Relaxed structures: CeMn4Cu3O12

In CeMn4Cu3O12, one Cu atom in 6 was replaced by Li or Fe. All runs used one cell of 40 atoms, in which the atoms and the lattice relaxed.

CeMn4Cu3O12 (Im-3), spin-polarized, relaxed in PBEsol:
{"group": "Im-3", "cell": {"a": 7.21}, "sites": [["Ce", "2a", 0, 0, 0], ["Cu", "6b", 0, 0, 0.5], ["Mn", "8c", 0.25, 0.25, 0.25], ["O", "24g", 0, 0.1784, 0.2987]]}

Li substituting for Cu in CeMn4Cu3O12 (Im-3), 1 in 6, spin-polarized, relaxed in PBEsol:
{"group": "Pmmm", "cell": {"a": 7.157, "b": 7.19, "c": 7.225}, "sites": [["Ce", "1a", 0, 0, 0], ["Ce", "1h", 0.5, 0.5, 0.5], ["Cu", "1b", 0.5, 0, 0], ["Cu", "1d", 0.5, 0, 0.5], ["Cu", "1e", 0, 0.5, 0], ["Cu", "1f", 0.5, 0.5, 0], ["Cu", "1g", 0, 0.5, 0.5], ["Li", "1c", 0, 0, 0.5], ["Mn", "8A", 0.2474, 0.2499, 0.2498], ["O", "4u", 0, 0.1798, 0.29], ["O", "4v", 0.5, 0.3216, 0.2033], ["O", "4w", 0.299, 0, 0.1783], ["O", "4x", 0.2005, 0.5, 0.3224], ["O", "4y", 0.1813, 0.3016, 0], ["O", "4z", 0.3181, 0.2, 0.5]]}

Fe substituting for Cu in CeMn4Cu3O12 (Im-3), 1 in 6, spin-polarized, relaxed in PBEsol:
{"group": "Pmmm", "cell": {"a": 7.198, "b": 7.204, "c": 7.254}, "sites": [["Ce", "1a", 0, 0, 0], ["Ce", "1h", 0.5, 0.5, 0.5], ["Cu", "1c", 0, 0, 0.5], ["Cu", "1d", 0.5, 0, 0.5], ["Cu", "1e", 0, 0.5, 0], ["Cu", "1f", 0.5, 0.5, 0], ["Cu", "1g", 0, 0.5, 0.5], ["Fe", "1b", 0.5, 0, 0], ["Mn", "8A", 0.2498, 0.2499, 0.252], ["O", "4u", 0, 0.2975, 0.1772], ["O", "4v", 0.5, 0.1984, 0.3212], ["O", "4w", 0.1776, 0, 0.2985], ["O", "4x", 0.3214, 0.5, 0.2019], ["O", "4y", 0.3054, 0.1761, 0], ["O", "4z", 0.2012, 0.3213, 0.5]]}
